Tetragonal MgPt2Ni from first principles

The starting structure is a calculated one from the Alexandria database (agm003182653).

How was it computed?
We optimised the atoms and lattice with plane-wave PBEsol in our DFT code, keeping the symmetry. We then ran the hybrid HSE06 (our DFT code) on the result. For comparison we relaxed it with r2SCAN (our DFT code).

Computing times, on virtual CPUs of a shared AMD EPYC server
Method | k-points | One run
PBEsol (our DFT code) | 10×10×10 | 43 s on 1 CPU
r2SCAN (our DFT code) | 10×10×10 | 36 s on 1 CPU
mBEEF (VASP) | 10×10×10 | not given
HSE06 (our DFT code) | 8×8×8 | 38 s on 6 CPUs
HSEsol (our DFT code) | 8×8×8 | 38 s on 6 CPUs
One run is the wall time to compute the 4-atom cell from scratch, at fixed geometry with those k-points, plus any analysis of its bands, orbitals and charges, which differs between methods.

HSE06 tends to make a metal's bands too wide and its moments too large, so a GGA is often nearer to measurement. The density of states is a broadened average over interpolated bands, and can be 20% or more from the value at the Fermi level itself. The spins were started parallel.

What does the calculation predict?
Property | Method and value
Formation energy (eV/atom) | PBEsol gives −0.454, r2SCAN gives −0.523
Spin moment per atom (μB) | PBEsol gives 0.19, HSE06 gives 0.37, r2SCAN gives 0.30
Volume per atom (Å³) | PBEsol gives 13.89, r2SCAN gives 14.12
Bulk modulus (GPa) | PBEsol gives 183, r2SCAN gives 182
Density of states within 0.4 eV of E_F (states/eV per atom) | PBEsol gives 0.94, HSE06 gives 0.31, r2SCAN gives 0.64
Shear modulus (GPa) | PBEsol gives 81, r2SCAN gives 81

It has no band gap in PBEsol, and the states at the Fermi level are mainly Ni d and Pt d. It has none in HSE06 or HSEsol either. LDA in the program VASP disagrees on the spin moment per atom, giving 0.00 μB. RPA@PBEsol in the program VASP has no result, as its orbitals don't keep the cell's spin state.

What is known of its stability?
At 0 K, PBEsol finds no imaginary vibration at the zone centre.

Where are the atoms?
The crystal is tetragonal (P4/mmm). Its primitive cell in extended XYZ format, in Å:
4
Lattice="3.8953 0 0 0 3.8953 0 0 0 3.6614" pbc="T T T"
Mg 0 0 0
Ni 1.948 1.948 0
Pt 0 1.948 1.831
Pt 1.948 0 1.831